Relaxed structures: TiZrO4

In TiZrO4, every Zr atom was replaced by V, Sn or Ta. Each began in the structure of TiZrO4, and the atoms and the lattice relaxed within its symmetry.

TiSnO4 (R-3m), unstable to distortion according to a learned potential, relaxed in PBEsol (VASP):
{"group": "R-3m", "cell": {"a": 3.427, "c": 17.82}, "sites": [["O", "6c", 0, 0, 0.1207], ["O", "6c", 0, 0, 0.3718], ["Sn", "3b", 0, 0, 0.5], ["Ti", "3a", 0, 0, 0]]}

TiVO4 (R-3m), held on the lattice of TiZrO4, spin-polarized, relaxed in PBEsol (VASP):
{"group": "R-3m", "cell": {"a": 3.515, "c": 16.801}, "sites": [["O", "6c", 0, 0, 0.1275], ["O", "6c", 0, 0, 0.3761], ["Ti", "3a", 0, 0, 0], ["V", "3b", 0, 0, 0.5]]}
